Relaxed structures: NbRh2Zn

Shear strain was applied to NbRh2Zn between [001] and [110]. The strain is the decrease of the right angle between them, in hundredths of a radian. Indices refer to the conventional cell of the ordered crystal (I4/mmm). On the tetragonal axes of the simpler crystal in which Zn and Nb aren't told apart, [001] is of the type <001> and [110] is of the type <100>. Only the atoms relaxed in the strained cells.

NbRh2Zn (I4/mmm), relaxed in PBEsol (VASP):
{"group": "I4/mmm", "cell": {"a": 4.041, "c": 7.014}, "sites": [["Nb", "2a", 0, 0, 0], ["Rh", "4d", 0, 0.5, 0.25], ["Zn", "2b", 0, 0, 0.5]]}

NbRh2Zn (I4/mmm), relaxed in r2SCAN-L (VASP):
{"group": "I4/mmm", "cell": {"a": 4.096, "c": 7.055}, "sites": [["Nb", "2a", 0, 0, 0], ["Rh", "4d", 0, 0.5, 0.25], ["Zn", "2b", 0, 0, 0.5]]}

NbRh2Zn (I4/mmm), relaxed in rSCAN (GPAW):
{"group": "I4/mmm", "cell": {"a": 4.081, "c": 7.022}, "sites": [["Nb", "2a", 0, 0, 0], ["Rh", "4d", 0, 0.5, 0.25], ["Zn", "2b", 0, 0, 0.5]]}

NbRh2Zn (I4/mmm), +1.8% shear strain between [001] and [110], relaxed in r2SCAN (VASP):
{"group": "C2/m", "cell": {"a": 5.776, "b": 5.776, "c": 4.496, "beta": 128.94}, "sites": [["Nb", "2a", 0, 0, 0], ["Rh", "4h", 0, 0.2501, 0.5], ["Zn", "2b", 0, 0.5, 0]]}

NbRh2Zn (I4/mmm), +1.8% shear strain between [001] and [110], relaxed in PBEsol (VASP):
{"group": "C2/m", "cell": {"a": 5.715, "b": 5.715, "c": 4.484, "beta": 128.55}, "sites": [["Nb", "2a", 0, 0, 0], ["Rh", "4h", 0, 0.2502, 0.5], ["Zn", "2b", 0, 0.5, 0]]}

NbRh2Zn (I4/mmm), +1.8% shear strain between [001] and [110], relaxed in r2SCAN-L (VASP):
{"group": "C2/m", "cell": {"a": 5.794, "b": 5.794, "c": 4.523, "beta": 128.79}, "sites": [["Nb", "2a", 0, 0, 0], ["Rh", "4h", 0, 0.2502, 0.5], ["Zn", "2b", 0, 0.5, 0]]}

NbRh2Zn (I4/mmm), +3.6% shear strain between [001] and [110], relaxed in r2SCAN (VASP):
{"group": "C2/m", "cell": {"a": 5.777, "b": 5.776, "c": 4.455, "beta": 128.32}, "sites": [["Nb", "2a", 0, 0, 0], ["Rh", "4h", 0, 0.2503, 0.5], ["Zn", "2b", 0, 0.5, 0]]}

NbRh2Zn (I4/mmm), +3.6% shear strain between [001] and [110], relaxed in PBEsol (VASP):
{"group": "C2/m", "cell": {"a": 5.715, "b": 5.715, "c": 4.444, "beta": 127.93}, "sites": [["Nb", "2a", 0, 0, 0], ["Rh", "4h", 0, 0.2504, 0.5], ["Zn", "2b", 0, 0.5, 0]]}

NbRh2Zn (I4/mmm), +3.6% shear strain between [001] and [110], relaxed in r2SCAN-L (VASP):
{"group": "C2/m", "cell": {"a": 5.795, "b": 5.794, "c": 4.483, "beta": 128.17}, "sites": [["Nb", "2a", 0, 0, 0], ["Rh", "4h", 0, 0.2503, 0.5], ["Zn", "2b", 0, 0.5, 0]]}

NbRh2Zn (I4/mmm), +5.4% shear strain between [001] and [110], relaxed in r2SCAN (VASP):
{"group": "C2/m", "cell": {"a": 5.778, "b": 5.776, "c": 4.415, "beta": 127.7}, "sites": [["Nb", "2a", 0, 0, 0], ["Rh", "4h", 0, 0.2503, 0.5], ["Zn", "2b", 0, 0.5, 0]]}

NbRh2Zn (I4/mmm), +5.4% shear strain between [001] and [110], relaxed in PBEsol (VASP):
{"group": "C2/m", "cell": {"a": 5.717, "b": 5.715, "c": 4.404, "beta": 127.3}, "sites": [["Nb", "2a", 0, 0, 0], ["Rh", "4h", 0, 0.2506, 0.5], ["Zn", "2b", 0, 0.5, 0]]}

NbRh2Zn (I4/mmm), +5.4% shear strain between [001] and [110], relaxed in r2SCAN-L (VASP):
{"group": "C2/m", "cell": {"a": 5.796, "b": 5.794, "c": 4.443, "beta": 127.55}, "sites": [["Nb", "2a", 0, 0, 0], ["Rh", "4h", 0, 0.2505, 0.5], ["Zn", "2b", 0, 0.5, 0]]}

NbRh2Zn (I4/mmm), +5.4% shear strain between [001] and [110], relaxed in rSCAN (GPAW):
{"group": "C2/m", "cell": {"a": 5.772, "b": 5.77, "c": 4.424, "beta": 127.55}, "sites": [["Nb", "2a", 0, 0, 0], ["Rh", "4h", 0, 0.2507, 0.5], ["Zn", "2b", 0, 0.5, 0]]}
